Relaxed structures: CrSb2

Films of CrSb2 with (010) faces were cut to different thicknesses. Each has the bulk's composition, and bare surfaces. The in-plane lattice was held at the bulk's, and all atoms relaxed.

The (010) surface of CrSb2 (Pnnm), 6.8 Å film, spin-polarized, relaxed in PBEsol (VASP):
6
Lattice="3.1496 0 0 0 6.0218 0 0 0 18.3047" pbc="T T F"
Sb 1.575 4.111 6.164
Cr 0 5.887 7.58
Sb 1.575 2.046 8.162
Sb 0 5.057 10.142
Cr 1.575 2.876 10.724
Sb 0 1.1 12.14

The (010) surface of CrSb2 (Pnnm), 10.1 Å film, spin-polarized, relaxed in PBEsol (VASP):
9
Lattice="3.1496 0 0 0 6.0218 0 0 0 21.6879" pbc="T T F"
Sb 1.575 4.07 6.25
Cr 0 5.987 7.463
Sb 1.575 2.053 8.301
Sb 0 4.931 9.915
Cr 1.575 3.011 10.844
Sb 0 1.091 11.773
Sb 1.575 3.969 13.387
Cr 0 0.035 14.225
Sb 1.575 1.952 15.438

The (010) surface of CrSb2 (Pnnm), 13.5 Å film, spin-polarized, relaxed in PBEsol (VASP):
12
Lattice="3.1496 0 0 0 6.0218 0 0 0 25.071" pbc="T T F"
Sb 1.575 4.05 6.247
Cr 0 5.959 7.484
Sb 1.575 2.034 8.308
Sb 0 4.926 9.942
Cr 1.575 2.994 10.818
Sb 0 1.113 11.824
Sb 1.575 4.124 13.247
Cr 0 6.005 14.253
Sb 1.575 1.915 15.129
Sb 0 5.045 16.763
Cr 1.575 2.948 17.587
Sb 0 1.039 18.824

The (010) surface of CrSb2 (Pnnm), 16.9 Å film, spin-polarized, relaxed in PBEsol (VASP):
15
Lattice="3.1496 0 0 0 6.0218 0 0 0 28.4542" pbc="T T F"
Sb 1.575 4.059 6.246
Cr 0 5.974 7.477
Sb 1.575 2.046 8.31
Sb 0 4.947 9.939
Cr 1.575 3.013 10.819
Sb 0 1.131 11.821
Sb 1.575 4.117 13.263
Cr 0 0 14.227
Sb 1.575 1.905 15.191
Sb 0 4.891 16.633
Cr 1.575 3.008 17.635
Sb 0 1.075 18.516
Sb 1.575 3.976 20.144
Cr 0 0.048 20.977
Sb 1.575 1.963 22.208
